Relaxed structures: ZrIrPdAl

Films of ZrIrPdAl with (110) faces were cut to different thicknesses. Each has the bulk's composition, and bare surfaces. The in-plane lattice was held at the bulk's, and all atoms relaxed.

ZrIrPdAl (F-43m), relaxed in PBEsol (Quantum ESPRESSO):
{"group": "F-43m", "cell": {"a": 6.341}, "sites": [["Al", "4b", 0, 0, 0.5], ["Ir", "4c", 0.25, 0.25, 0.25], ["Pd", "4d", 0.25, 0.25, 0.75], ["Zr", "4a", 0, 0, 0]]}

ZrIrPdAl (F-43m), relaxed in OFR2 (VASP):
{"group": "F-43m", "cell": {"a": 6.349}, "sites": [["Al", "4b", 0, 0, 0.5], ["Ir", "4c", 0.25, 0.25, 0.25], ["Pd", "4d", 0.25, 0.25, 0.75], ["Zr", "4a", 0, 0, 0]]}

The (110) surface of ZrIrPdAl (F-43m), 4.5 Å film, relaxed in r2SCAN (VASP):
8
Lattice="6.3768 0 0 0 4.509 0 0 0 15.2418" pbc="T T F"
Zr 3.272 2.255 6.426
Pd 1.439 0 6.494
Al 6.315 2.255 6.647
Ir 4.917 0 6.765
Ir 1.729 2.255 8.477
Al 3.126 0 8.595
Pd 4.627 2.255 8.748
Zr 0.083 0 8.816

The (110) surface of ZrIrPdAl (F-43m), 4.5 Å film, relaxed in PBEsol (Quantum ESPRESSO):
8
Lattice="6.3406 0 0 0 4.4835 0 0 0 15.2418" pbc="T T F"
Zr 3.248 2.242 6.429
Pd 1.433 0 6.513
Al 6.283 2.242 6.626
Ir 4.888 0 6.769
Ir 1.717 2.242 8.473
Al 3.113 0 8.616
Pd 4.603 2.242 8.729
Zr 0.078 0 8.813

The (110) surface of ZrIrPdAl (F-43m), 6.7 Å film, relaxed in r2SCAN (VASP):
12
Lattice="6.3768 0 0 0 4.509 0 0 0 17.4837" pbc="T T F"
Zr 3.207 2.255 6.415
Al 6.297 2.255 6.528
Pd 1.53 0 6.58
Ir 4.827 0 6.668
Zr 0.028 0 8.742
Al 3.234 0 8.742
Ir 1.752 2.255 8.742
Pd 4.715 2.255 8.742
Ir 4.827 0 10.816
Pd 1.53 0 10.904
Al 6.297 2.255 10.956
Zr 3.207 2.255 11.068

The (110) surface of ZrIrPdAl (F-43m), 6.7 Å film, relaxed in PBEsol (Quantum ESPRESSO):
12
Lattice="6.3406 0 0 0 4.4835 0 0 0 17.4837" pbc="T T F"
Zr 3.191 2.242 6.423
Al 6.272 2.242 6.538
Pd 1.528 0 6.597
Ir 4.797 0 6.676
Zr 0.02 0 8.742
Al 3.207 0 8.742
Ir 1.737 2.242 8.742
Pd 4.675 2.242 8.742
Ir 4.797 0 10.807
Pd 1.528 0 10.887
Al 6.272 2.242 10.946
Zr 3.191 2.242 11.061

The (110) surface of ZrIrPdAl (F-43m), 9.0 Å film, relaxed in r2SCAN (VASP):
16
Lattice="6.3768 0 0 0 4.509 0 0 0 19.7255" pbc="T T F"
Zr 3.236 2.255 6.386
Al 6.305 2.255 6.538
Pd 1.523 0 6.582
Ir 4.821 0 6.68
Al 3.184 0 8.643
Ir 1.67 2.255 8.647
Zr 0.002 0 8.772
Pd 4.765 2.255 8.763
Pd 1.577 0 10.962
Zr 3.191 2.255 10.954
Ir 4.858 0 11.079
Al 6.372 2.255 11.083
Ir 1.633 2.255 13.045
Pd 4.711 2.255 13.144
Al 3.117 0 13.187
Zr 0.048 0 13.339

The (110) surface of ZrIrPdAl (F-43m), 9.0 Å film, relaxed in PBEsol (Quantum ESPRESSO):
16
Lattice="6.3406 0 0 0 4.4835 0 0 0 19.7255" pbc="T T F"
Zr 3.217 2.242 6.407
Al 6.276 2.242 6.542
Pd 1.524 0 6.607
Ir 4.794 0 6.695
Al 3.168 0 8.669
Ir 1.655 2.242 8.657
Zr 6.339 0 8.776
Pd 4.731 2.242 8.762
Zr 3.169 2.242 10.95
Pd 1.56 0 10.963
Ir 4.825 0 11.068
Al 6.338 2.242 11.057
Ir 1.623 2.242 13.031
Pd 4.694 2.242 13.118
Al 3.105 0 13.184
Zr 0.047 0 13.319
